Relaxed structures: Fe5Pt

In Fe5Pt, every Fe atom was replaced by Mn or Co. Each began in the structure of Fe5Pt, and the atoms and the lattice relaxed within its symmetry.

Fe5Pt (Cmmm), spin-polarized, relaxed in PBEsol:
{"group": "Cmmm", "cell": {"a": 4.065, "b": 8.758, "c": 4.064}, "sites": [["Fe", "2a", 0, 0, 0], ["Fe", "4i", 0, 0.327, 0], ["Fe", "4j", 0, 0.1721, 0.5], ["Pt", "2c", 0, 0.5, 0.5]]}

Co5Pt (Cmmm), spin-polarized, relaxed in HSE06:
{"group": "Cmmm", "cell": {"a": 3.62, "b": 11.248, "c": 3.706}, "sites": [["Co", "2a", 0, 0, 0], ["Co", "4i", 0, 0.3306, 0], ["Co", "4j", 0, 0.1673, 0.5], ["Pt", "2c", 0, 0.5, 0.5]]}
